Relaxed structures: Sc4CSn2

In Sc4CSn2, one C atom in 5 was replaced by N or Si. All runs used one cell of 35 atoms, in which the atoms and the lattice relaxed.

Sc4CSn2 (I4/mmm), relaxed in PBEsol:
{"group": "I4/mmm", "cell": {"a": 4.408, "c": 14.798}, "sites": [["C", "2a", 0, 0, 0], ["Sc", "4c", 0, 0.5, 0], ["Sc", "4e", 0, 0, 0.155], ["Sn", "4e", 0, 0, 0.3572]]}

N substituting for C in Sc4CSn2 (I4/mmm), 1 in 5, relaxed in r2SCAN:
{"group": "I4/m", "cell": {"a": 9.927, "c": 14.918}, "sites": [["C", "8h", 0.1016, 0.6994, 0.5], ["N", "2a", 0, 0, 0], ["Sc", "4c", 0, 0.5, 0], ["Sc", "4e", 0, 0, 0.1552], ["Sc", "8h", 0.0993, 0.1982, 0], ["Sc", "8h", 0.0997, 0.2004, 0.5], ["Sc", "16i", 0.1006, 0.6997, 0.3454], ["Sn", "4e", 0, 0, 0.3562], ["Sn", "16i", 0.0995, 0.7009, 0.1436]]}

N substituting for C in Sc4CSn2 (I4/mmm), 1 in 5, relaxed in PBEsol:
{"group": "I4/m", "cell": {"a": 9.826, "c": 14.787}, "sites": [["C", "8h", 0.1016, 0.6995, 0.5], ["N", "2a", 0, 0, 0], ["Sc", "4c", 0, 0.5, 0], ["Sc", "4e", 0, 0, 0.1549], ["Sc", "8h", 0.0992, 0.198, 0], ["Sc", "8h", 0.0997, 0.2004, 0.5], ["Sc", "16i", 0.1005, 0.6997, 0.3453], ["Sn", "4e", 0, 0, 0.3564], ["Sn", "16i", 0.0996, 0.7007, 0.1433]]}

Si substituting for C in Sc4CSn2 (I4/mmm), 1 in 5, relaxed in r2SCAN:
{"group": "I4/m", "cell": {"a": 10.106, "c": 15.014}, "sites": [["C", "8h", 0.0929, 0.7022, 0.5], ["Sc", "4c", 0, 0.5, 0], ["Sc", "4e", 0, 0, 0.1697], ["Sc", "8h", 0.1016, 0.1983, 0.5], ["Sc", "8h", 0.1074, 0.2165, 0], ["Sc", "16i", 0.0964, 0.7011, 0.3448], ["Si", "2a", 0, 0, 0], ["Sn", "4e", 0, 0, 0.3618], ["Sn", "16i", 0.1003, 0.7007, 0.1422]]}

Si substituting for C in Sc4CSn2 (I4/mmm), 1 in 5, relaxed in PBEsol:
{"group": "I4/m", "cell": {"a": 10.008, "c": 14.86}, "sites": [["C", "8h", 0.0924, 0.7022, 0.5], ["Sc", "4c", 0, 0.5, 0], ["Sc", "4e", 0, 0, 0.1704], ["Sc", "8h", 0.1021, 0.1983, 0.5], ["Sc", "8h", 0.1074, 0.2167, 0], ["Sc", "16i", 0.0963, 0.7012, 0.3447], ["Si", "2a", 0, 0, 0], ["Sn", "4e", 0, 0, 0.3625], ["Sn", "16i", 0.1001, 0.7016, 0.1418]]}
